Relaxed structures: Al2B3N5

Biaxial strain was applied to Al2B3N5 in the (100) plane. Positive strain is tensile. Indices refer to the conventional cell of the ordered crystal (I-4m2). The atoms and the rest of the lattice relaxed, so that the only stress is the imposed one.

Al2B3N5 (I-4m2), relaxed in HSE06 (VASP):
{"group": "I-4m2", "cell": {"a": 2.733, "c": 20.046}, "sites": [["Al", "4e", 0, 0, 0.3096], ["B", "2b", 0, 0, 0.5], ["B", "4e", 0, 0, 0.087], ["N", "2d", 0, 0.5, 0.75], ["N", "4f", 0, 0.5, 0.1301], ["N", "4f", 0, 0.5, 0.5433]]}

Al2B3N5 (I-4m2), -2% biaxial strain in the (100) plane, relaxed in HSE06 (VASP):
{"group": "Imm2", "cell": {"a": 2.678, "b": 2.752, "c": 19.645}, "sites": [["Al", "2b", 0, 0.5, 0.1899], ["Al", "2b", 0, 0.5, 0.8094], ["B", "2b", 0, 0.5, 0.4131], ["B", "2b", 0, 0.5, 0.5869], ["B", "2b", 0, 0.5, 0.9999], ["N", "2a", 0, 0, 0.13], ["N", "2a", 0, 0, 0.3704], ["N", "2a", 0, 0, 0.5433], ["N", "2a", 0, 0, 0.7503], ["N", "2a", 0, 0, 0.9569]]}

Al2B3N5 (I-4m2), -2% biaxial strain in the (100) plane, relaxed in PBEsol (VASP):
{"group": "Imm2", "cell": {"a": 2.685, "b": 2.76, "c": 19.721}, "sites": [["Al", "2b", 0, 0.5, 0.1898], ["Al", "2b", 0, 0.5, 0.8095], ["B", "2b", 0, 0.5, 0.4132], ["B", "2b", 0, 0.5, 0.5867], ["B", "2b", 0, 0.5, 0.9999], ["N", "2a", 0, 0, 0.1297], ["N", "2a", 0, 0, 0.3707], ["N", "2a", 0, 0, 0.5432], ["N", "2a", 0, 0, 0.7503], ["N", "2a", 0, 0, 0.957]]}

Al2B3N5 (I-4m2), -2% biaxial strain in the (100) plane, relaxed in r2SCAN (VASP):
{"group": "Imm2", "cell": {"a": 2.689, "b": 2.764, "c": 19.68}, "sites": [["Al", "2b", 0, 0.5, 0.1901], ["Al", "2b", 0, 0.5, 0.8091], ["B", "2b", 0, 0.5, 0.4128], ["B", "2b", 0, 0.5, 0.5872], ["B", "2b", 0, 0.5, 0], ["N", "2a", 0, 0, 0.1305], ["N", "2a", 0, 0, 0.3698], ["N", "2a", 0, 0, 0.5434], ["N", "2a", 0, 0, 0.7503], ["N", "2a", 0, 0, 0.9567]]}

Al2B3N5 (I-4m2), -1% biaxial strain in the (100) plane, relaxed in HSE06 (VASP):
{"group": "Imm2", "cell": {"a": 2.706, "b": 2.742, "c": 19.846}, "sites": [["Al", "2a", 0, 0, 0.1902], ["Al", "2a", 0, 0, 0.8095], ["B", "2a", 0, 0, 0.4131], ["B", "2a", 0, 0, 0.5869], ["B", "2a", 0, 0, 0], ["N", "2b", 0, 0.5, 0.13], ["N", "2b", 0, 0.5, 0.3701], ["N", "2b", 0, 0.5, 0.5433], ["N", "2b", 0, 0.5, 0.7501], ["N", "2b", 0, 0.5, 0.9568]]}

Al2B3N5 (I-4m2), -1% biaxial strain in the (100) plane, relaxed in PBEsol (VASP):
{"group": "Imm2", "cell": {"a": 2.712, "b": 2.749, "c": 19.922}, "sites": [["Al", "2b", 0, 0.5, 0.19], ["Al", "2b", 0, 0.5, 0.8096], ["B", "2b", 0, 0.5, 0.4132], ["B", "2b", 0, 0.5, 0.5868], ["B", "2b", 0, 0.5, 0], ["N", "2a", 0, 0, 0.1297], ["N", "2a", 0, 0, 0.3705], ["N", "2a", 0, 0, 0.5432], ["N", "2a", 0, 0, 0.7501], ["N", "2a", 0, 0, 0.9569]]}

Al2B3N5 (I-4m2), -1% biaxial strain in the (100) plane, relaxed in r2SCAN (VASP):
{"group": "Imm2", "cell": {"a": 2.717, "b": 2.753, "c": 19.881}, "sites": [["Al", "2a", 0, 0, 0.1904], ["Al", "2a", 0, 0, 0.8093], ["B", "2a", 0, 0, 0.4128], ["B", "2a", 0, 0, 0.5873], ["B", "2a", 0, 0, 0], ["N", "2b", 0, 0.5, 0.1306], ["N", "2b", 0, 0.5, 0.3696], ["N", "2b", 0, 0.5, 0.5434], ["N", "2b", 0, 0.5, 0.7501], ["N", "2b", 0, 0.5, 0.9566]]}

Al2B3N5 (I-4m2), +1% biaxial strain in the (100) plane, relaxed in HSE06 (VASP):
{"group": "Imm2", "cell": {"a": 2.725, "b": 2.76, "c": 20.247}, "sites": [["Al", "2b", 0, 0.5, 0.1903], ["Al", "2b", 0, 0.5, 0.8094], ["B", "2b", 0, 0.5, 0], ["B", "2b", 0, 0.5, 0.413], ["B", "2b", 0, 0.5, 0.5871], ["N", "2a", 0, 0, 0.1302], ["N", "2a", 0, 0, 0.3699], ["N", "2a", 0, 0, 0.5433], ["N", "2a", 0, 0, 0.7501], ["N", "2a", 0, 0, 0.9567]]}

Al2B3N5 (I-4m2), +1% biaxial strain in the (100) plane, relaxed in PBEsol (VASP):
{"group": "Imm2", "cell": {"a": 2.731, "b": 2.767, "c": 20.324}, "sites": [["Al", "2b", 0, 0.5, 0.1902], ["Al", "2b", 0, 0.5, 0.8095], ["B", "2b", 0, 0.5, 0.4131], ["B", "2b", 0, 0.5, 0.5869], ["B", "2b", 0, 0.5, 0], ["N", "2a", 0, 0, 0.1298], ["N", "2a", 0, 0, 0.3703], ["N", "2a", 0, 0, 0.5432], ["N", "2a", 0, 0, 0.7501], ["N", "2a", 0, 0, 0.9568]]}

Al2B3N5 (I-4m2), +1% biaxial strain in the (100) plane, relaxed in r2SCAN (VASP):
{"group": "Imm2", "cell": {"a": 2.736, "b": 2.772, "c": 20.282}, "sites": [["Al", "2a", 0, 0, 0.1906], ["Al", "2a", 0, 0, 0.8092], ["B", "2a", 0, 0, 0], ["B", "2a", 0, 0, 0.4126], ["B", "2a", 0, 0, 0.5874], ["N", "2b", 0, 0.5, 0.1308], ["N", "2b", 0, 0.5, 0.3693], ["N", "2b", 0, 0.5, 0.5435], ["N", "2b", 0, 0.5, 0.7501], ["N", "2b", 0, 0.5, 0.9565]]}

Al2B3N5 (I-4m2), +2% biaxial strain in the (100) plane, relaxed in HSE06 (VASP):
{"group": "Imm2", "cell": {"a": 2.717, "b": 2.788, "c": 20.447}, "sites": [["Al", "2a", 0, 0, 0.1902], ["Al", "2a", 0, 0, 0.8092], ["B", "2a", 0, 0, 0], ["B", "2a", 0, 0, 0.413], ["B", "2a", 0, 0, 0.5872], ["N", "2b", 0, 0.5, 0.1304], ["N", "2b", 0, 0.5, 0.3698], ["N", "2b", 0, 0.5, 0.5433], ["N", "2b", 0, 0.5, 0.7502], ["N", "2b", 0, 0.5, 0.9566]]}

Al2B3N5 (I-4m2), +2% biaxial strain in the (100) plane, relaxed in PBEsol (VASP):
{"group": "Imm2", "cell": {"a": 2.723, "b": 2.794, "c": 20.526}, "sites": [["Al", "2a", 0, 0, 0.1901], ["Al", "2a", 0, 0, 0.8094], ["B", "2a", 0, 0, 0], ["B", "2a", 0, 0, 0.4131], ["B", "2a", 0, 0, 0.587], ["N", "2b", 0, 0.5, 0.13], ["N", "2b", 0, 0.5, 0.3702], ["N", "2b", 0, 0.5, 0.5432], ["N", "2b", 0, 0.5, 0.7502], ["N", "2b", 0, 0.5, 0.9567]]}

Al2B3N5 (I-4m2), +2% biaxial strain in the (100) plane, relaxed in r2SCAN (VASP):
{"group": "Imm2", "cell": {"a": 2.728, "b": 2.799, "c": 20.483}, "sites": [["Al", "2a", 0, 0, 0.1905], ["Al", "2a", 0, 0, 0.809], ["B", "2a", 0, 0, 0.0001], ["B", "2a", 0, 0, 0.4126], ["B", "2a", 0, 0, 0.5876], ["N", "2b", 0, 0.5, 0.1309], ["N", "2b", 0, 0.5, 0.3693], ["N", "2b", 0, 0.5, 0.5435], ["N", "2b", 0, 0.5, 0.7502], ["N", "2b", 0, 0.5, 0.9564]]}

Al2B3N5 (I-4m2), +2% biaxial strain in the (100) plane, other dimensions held, relaxed in HSE06 (VASP):
{"group": "Imm2", "cell": {"a": 2.733, "b": 2.788, "c": 20.447}, "sites": [["Al", "2a", 0, 0, 0.1903], ["Al", "2a", 0, 0, 0.8093], ["B", "2a", 0, 0, 0], ["B", "2a", 0, 0, 0.4129], ["B", "2a", 0, 0, 0.5872], ["N", "2b", 0, 0.5, 0.1304], ["N", "2b", 0, 0.5, 0.3698], ["N", "2b", 0, 0.5, 0.5434], ["N", "2b", 0, 0.5, 0.7501], ["N", "2b", 0, 0.5, 0.9566]]}

Al2B3N5 (I-4m2), +2% biaxial strain in the (100) plane, other dimensions held, relaxed in PBEsol (VASP):
{"group": "Imm2", "cell": {"a": 2.739, "b": 2.794, "c": 20.526}, "sites": [["Al", "2a", 0, 0, 0.1902], ["Al", "2a", 0, 0, 0.8094], ["B", "2a", 0, 0, 0], ["B", "2a", 0, 0, 0.4131], ["B", "2a", 0, 0, 0.587], ["N", "2b", 0, 0.5, 0.13], ["N", "2b", 0, 0.5, 0.3702], ["N", "2b", 0, 0.5, 0.5432], ["N", "2b", 0, 0.5, 0.7502], ["N", "2b", 0, 0.5, 0.9567]]}

Al2B3N5 (I-4m2), +2% biaxial strain in the (100) plane, other dimensions held, relaxed in r2SCAN (VASP):
{"group": "Imm2", "cell": {"a": 2.744, "b": 2.799, "c": 20.483}, "sites": [["Al", "2a", 0, 0, 0.1906], ["Al", "2a", 0, 0, 0.809], ["B", "2a", 0, 0, 0.0001], ["B", "2a", 0, 0, 0.4126], ["B", "2a", 0, 0, 0.5876], ["N", "2b", 0, 0.5, 0.1309], ["N", "2b", 0, 0.5, 0.3692], ["N", "2b", 0, 0.5, 0.5435], ["N", "2b", 0, 0.5, 0.7501], ["N", "2b", 0, 0.5, 0.9564]]}
